Hf2SiS6 (P-31m)

This crystal was modelled from SiS2 (P-3m1) by replacing 66.7% of the Si by Hf in an ordered pattern.

Structure relaxed by r2SCAN+D3(BJ) in the program VASP. Also run on that structure: the hybrid HSE06+D3(BJ) (VASP).

Computing times, on virtual CPUs of a shared AMD EPYC server
Method | k-points | One run
r2SCAN+D3(BJ) (VASP) | 6×6×5 | not given
r2SCAN+rVV10 (VASP) | 6×6×5 | not given
TASK (GPAW) | 6×6×5 | 2.9 min on 2 CPUs
HSE06+D3(BJ) (VASP) | 3×3×3 | not given
PBE0 (PySCF) | 3×3×3 | not given
One run is the wall time to compute the 9-atom cell from scratch, at fixed geometry with those k-points, plus any analysis of its bands, orbitals and charges, which differs between methods.

The formation energy's elemental references include the S8 molecule. For the thermal conductivity, force constants were fitted to randomly displaced supercells, with k-meshes of their own, for the phonons' Boltzmann equation with three-phonon, four-phonon and isotope scattering. The crystal is perfect, ordered and at its 0 K volume, and conduction and scattering by electrons are left out. With r2SCAN or PBEsol, half of about 90 measured crystals came within a fifth and nine in ten within a factor of 2, not counting the softest and most anharmonic, for which no value is given. Heat that tunnels between modes is added, by Wigner's formula. Where no program gave Born charges under r2SCAN, PBEsol's were used, which in eleven tests changed a value by up to 4%. In about ten layered crystals, r2SCAN with dispersion was typically 40% too high along the layers, and 0.8 to 2.2 times the measured value across them. A random alloy can conduct several times less than an ordered one, and tens of times less if its masses differ widely. A learned potential lacks long-range dipole forces, and is typically 10 to 25% from DFT.

The crystal is trigonal (P-31m). Its primitive cell in JSON:
{"lattice_angstrom": [[5.309, 3.0651, 0.0], [0.0, -6.1303, 0.0], [0.0, 0.0, -5.8922]], "species": ["Hf", "Hf", "Si", "S", "S", "S", "S", "S", "S"], "fractional": [[0.0, 0.0, 0.0], [0.3333, 0.6667, 0.0], [0.6667, 0.3333, 0.0], [0.9748, 0.6414, 0.7671], [0.3586, 0.3333, 0.7671], [0.6667, 0.0252, 0.7671], [0.3586, 0.0252, 0.2329], [0.6667, 0.6414, 0.2329], [0.9748, 0.3333, 0.2329]]}

Band gap (eV): r2SCAN+D3(BJ) gives 0.62, HSE06+D3(BJ) gives 1.10
Formation energy (eV/atom): r2SCAN+D3(BJ) gives −1.411
Volume per atom (Å³): r2SCAN+D3(BJ) gives 21.31
Mean lattice thermal conductivity at 300 K (W/(m K)): r2SCAN+D3(BJ) gives 5.9

In r2SCAN+D3(BJ) the gap is indirect; the valence edge is mainly S p. PBE0 typically makes a semiconductor's gap 0.5 eV too wide. The hybrid PBE0 in the program PySCF disagrees on the band gap, giving 1.85 eV. Local-orbital LDA in the program GPAW disagrees on the band gap, giving 0.10 eV.

At 0 K, r2SCAN+D3(BJ) finds no imaginary vibration at the zone centre. Its r2SCAN+D3(BJ) energy of mixing from SiS2 and HfS2 in the P-3m1 structure is +93 meV/atom.